Relaxed structures: VNi14Ga

One point defect at a time was put into VNi14Ga: Ni vacancy (site 3 of 5); Ni vacancy (site 5 of 5); H interstitial. The perfect cell has 32 atoms. Its lattice was held, and the atoms relaxed.

A neutral Ni vacancy (site 3 of 5) in VNi14Ga (P4/mmm), 32-atom cell, spin-polarized, relaxed in r2SCAN (doubtful):
{"group": "Fmmm", "cell": {"a": 9.925, "b": 9.925, "c": 13.981}, "sites": [["Ga", "8d", 0.25, 0, 0.25], ["Ni", "4a", 0, 0, 0], ["Ni", "8e", 0.25, 0.25, 0], ["Ni", "8f", 0.25, 0.25, 0.25], ["Ni", "8g", 0.2489, 0, 0.5], ["Ni", "8h", 0, 0.2467, 0.5], ["Ni", "8i", 0, 0, 0.2507], ["Ni", "32p", 0.1234, 0.1249, 0.3777], ["Ni", "32p", 0.1244, 0.1263, 0.1236], ["V", "8c", 0, 0.25, 0.25]]}

A neutral Ni vacancy (site 3 of 5) in VNi14Ga (P4/mmm), 32-atom cell, spin-polarized, relaxed in PBEsol:
{"group": "Fmmm", "cell": {"a": 9.879, "b": 9.879, "c": 13.92}, "sites": [["Ga", "8d", 0.25, 0, 0.25], ["Ni", "4a", 0, 0, 0], ["Ni", "8e", 0.25, 0.25, 0], ["Ni", "8f", 0.25, 0.25, 0.25], ["Ni", "8g", 0.2491, 0, 0.5], ["Ni", "8h", 0, 0.2473, 0.5], ["Ni", "8i", 0, 0, 0.2509], ["Ni", "32p", 0.1232, 0.1246, 0.3775], ["Ni", "32p", 0.1242, 0.1265, 0.124], ["V", "8c", 0, 0.25, 0.25]]}

A neutral Ni vacancy (site 5 of 5) in VNi14Ga (P4/mmm), 32-atom cell, spin-polarized, relaxed in r2SCAN (doubtful):
31
Lattice="-4.9623 4.9623 0 4.9623 4.9623 0 0 -4.9623 -6.9905" pbc="T T T"
Ni -0.004 -2.484 -6.986
Ni -2.484 -0.004 -6.986
Ni 2.49 -0.013 -6.988
Ni -0.013 2.49 -6.988
V -4.93 0.032 -6.948
Ga -2.53 2.433 -6.916
Ni -1.235 -1.235 -5.219
Ni 1.223 -1.227 -5.219
Ni -1.227 1.223 -5.219
Ni 1.235 1.235 -5.231
Ni 3.75 1.233 -5.225
Ni -1.231 3.731 -5.203
Ni 1.233 3.75 -5.225
Ni -0.003 -2.481 -3.509
Ni -2.481 -0.003 -3.509
Ni 0 0 -3.487
Ni 2.484 0 -3.501
Ni -2.514 2.448 -3.538
Ni 0 2.484 -3.501
Ni 2.485 2.485 -3.494
Ni 0.034 4.996 -3.533
Ni -1.233 1.236 -1.769
Ni 1.237 1.237 -1.766
Ni -3.726 3.729 -1.769
Ni -1.235 3.727 -1.792
Ni 1.238 3.727 -1.761
Ni -1.235 6.2 -1.761
Ni 1.23 6.192 -1.791
Ni 3.733 3.733 -1.742
Ga -2.483 2.48 -0.008
V -0.002 4.96 -0.016

A neutral Ni vacancy (site 5 of 5) in VNi14Ga (P4/mmm), 32-atom cell, spin-polarized, relaxed in PBEsol:
31
Lattice="-4.9396 4.9396 0 4.9396 4.9396 0 0 -4.9396 -6.9602" pbc="T T T"
Ni -0.006 -2.477 -6.954
Ni -2.477 -0.006 -6.954
Ni 2.478 -0.015 -6.957
Ni -0.015 2.478 -6.957
V -4.911 0.029 -6.925
Ga -2.517 2.422 -6.887
Ni -1.229 -1.229 -5.216
Ni 1.217 -1.227 -5.2
Ni -1.227 1.217 -5.2
Ni 1.23 1.23 -5.209
Ni 3.749 1.224 -5.209
Ni -1.229 3.71 -5.197
Ni 1.224 3.749 -5.209
Ni -2.48 0.005 -3.499
Ni -0.003 -0.003 -3.479
Ni 2.476 0.002 -3.487
Ni -2.497 2.443 -3.517
Ni -4.935 2.46 -3.499
Ni 0.002 2.476 -3.487
Ni 2.477 2.477 -3.483
Ni 0.026 4.965 -3.507
Ni -1.227 1.228 -1.76
Ni -3.711 3.712 -1.76
Ni -1.227 3.712 -1.776
Ni 1.228 6.167 -1.763
Ni 1.229 1.229 -1.744
Ni 1.23 3.711 -1.748
Ni 3.718 3.718 -1.735
Ni -1.229 6.17 -1.748
V 0.004 4.944 -0.008
Ga 2.465 7.405 -0.005

A neutral H interstitial in VNi14Ga (P4/mmm), 32-atom cell, spin-polarized, relaxed in r2SCAN (doubtful):
{"group": "Fmm2", "cell": {"a": 9.925, "b": 9.925, "c": 13.981}, "sites": [["Ga", "8c", 0, 0.2493, 0.7462], ["H", "4a", 0, 0, 0.1229], ["Ni", "4a", 0, 0, 0.2481], ["Ni", "4a", 0, 0, 0.4959], ["Ni", "4a", 0, 0, 0.7466], ["Ni", "4a", 0, 0, 0.9937], ["Ni", "8b", 0.25, 0.25, 0.2465], ["Ni", "8b", 0.25, 0.25, 0.4958], ["Ni", "8c", 0, 0.2489, 0.4958], ["Ni", "8d", 0.2487, 0, 0.4954], ["Ni", "16e", 0.1257, 0.1242, 0.6201], ["Ni", "16e", 0.1261, 0.125, 0.3721], ["Ni", "16e", 0.1261, 0.1251, 0.8725], ["Ni", "16e", 0.1284, 0.1268, 0.1199], ["V", "8d", 0.248, 0, 0.7474]]}

A neutral H interstitial in VNi14Ga (P4/mmm), 32-atom cell, spin-polarized, relaxed in PBEsol:
{"group": "Fmm2", "cell": {"a": 9.879, "b": 9.879, "c": 13.92}, "sites": [["Ga", "8c", 0, 0.2494, 0.7463], ["H", "4a", 0, 0, 0.1211], ["Ni", "4a", 0, 0, 0.248], ["Ni", "4a", 0, 0, 0.496], ["Ni", "4a", 0, 0, 0.7467], ["Ni", "4a", 0, 0, 0.9938], ["Ni", "8b", 0.25, 0.25, 0.2466], ["Ni", "8b", 0.25, 0.25, 0.4958], ["Ni", "8c", 0, 0.2488, 0.4958], ["Ni", "8d", 0.2486, 0, 0.4956], ["Ni", "16e", 0.1254, 0.1235, 0.6205], ["Ni", "16e", 0.1259, 0.1242, 0.3719], ["Ni", "16e", 0.1261, 0.1244, 0.8723], ["Ni", "16e", 0.1285, 0.1265, 0.1203], ["V", "8d", 0.2482, 0, 0.7474]]}
